Crystal record: Cu6MnV2F18 (P-3m1)

The starting structure is that of Li2MnF6 (P-3m1), with the Mn on one of its sites replaced by V, and Li replaced by Cu.

Method
VASP relaxed the atoms and the lattice in PBE+U, with PBE PAW potentials (F, V_pv, Mn_pv, Cu), a 520 eV cutoff, Gaussian smearing of 0.05 eV, U = 3.25 eV on V d, U = 3.9 eV on Mn d and 3×3×5 k-points along the computed cell's own vectors. r2SCAN was run once at that geometry, with no U, from the same starting spins. The spins are collinear and spin–orbit coupling is left out, so no moment has an orbital part. An atom's moment is the part within a sphere round it, so the atoms' moments needn't add up to the cell's. In a test, such moments on V to Ni lay typically 0.2 to 0.4 μB from measured ordered moments. In a test, a search of spin orders like the one below ended with antiparallel spins for three in four known antiferromagnets, and with parallel ones for seven in eight ferromagnets.

Computing times, on virtual CPUs of a shared server
Method | k-points | Work | Runs | Total CPU time
PBE+U (VASP) | 3×3×5 | 1 cell of 27 atoms, relaxed | 21 | 68 h
r2SCAN (VASP) | 3×3×5 | 1 cell of 27 atoms, fixed geometry | 1 | 5.4 h
A total includes any relaxation, mostly from another method's geometry, and further runs for band edges, spin states, other properties or references, whose cells and meshes can differ.

In a metal, r2SCAN tends to overstate moments. The PBE+U formation energy is against the pure elements, each relaxed by the same method but with no U on V or Mn. It includes the fitted corrections of Wang et al. (2021) that the Materials Project uses: −0.462 eV for each F, −1.700 eV for each V and −1.668 eV for each Mn. In a test on known compounds, such values lay typically 0.05 eV per atom from measured enthalpies, and over 0.18 in one case of ten. It doesn't show whether the crystal is stable against other compounds.

Structure
The crystal is trigonal, P-3m1 (No. 164), with a = 9.405 Å, c = 4.592 Å. These and the sites are of the conventional cell, and the computed one has 27 atoms.

Element | Site | Position | Spin moment in PBE+U (μB) | Spin moment in r2SCAN (μB)
F | 6i | 0.2410, 0.1205, 0.3060 | −0.06 | −0.04
F | 6i | 0.2335, 0.4669, 0.1981 | 0.00 | 0.00
F | 6i | 0.5629, 0.1257, 0.2906 | −0.05 | −0.04
V | 2d | 2/3, 1/3, 0.0296 | 1.86 | 1.80
Mn | 1b | 0, 0, 1/2 | 4.67 | 4.61
Cu | 6h | 0, 0.3410, 1/2 | −0.52 | −0.53

Results
Net spin moment of the 27-atom cell: PBE+U gives 5.00 μB, r2SCAN gives 5.00 μB
Formation energy: PBE+U gives −2.252 eV/atom
Volume: PBE+U gives 13.03 Å³ per atom

In PBE+U the state given has antiparallel spins that don't cancel, and no gap or one of under 0.1 eV. Its spins started with sizes of 3 μB on V, 5 μB on Mn and 1 μB on Cu. The crystal was first relaxed from a start with parallel spins, and two other patterns of signs were then tried at that geometry. The lower lay 94 meV per atom of Cu, Mn or V below the first state, so it was relaxed in its turn and was taken further. The first had parallel spins, with a net moment of 12.26 μB for this cell. An order that wasn't tried may lie lower. While the symmetry was kept, the lowest of these states had partly filled d levels and no gap. So it was relaxed again with no symmetry, which lets the d orbitals fill otherwise. That lowered it by 31 meV per atom, and gave the structure and values here. The orders weren't compared again. Any distortions of under 0.02 Å were then averaged out.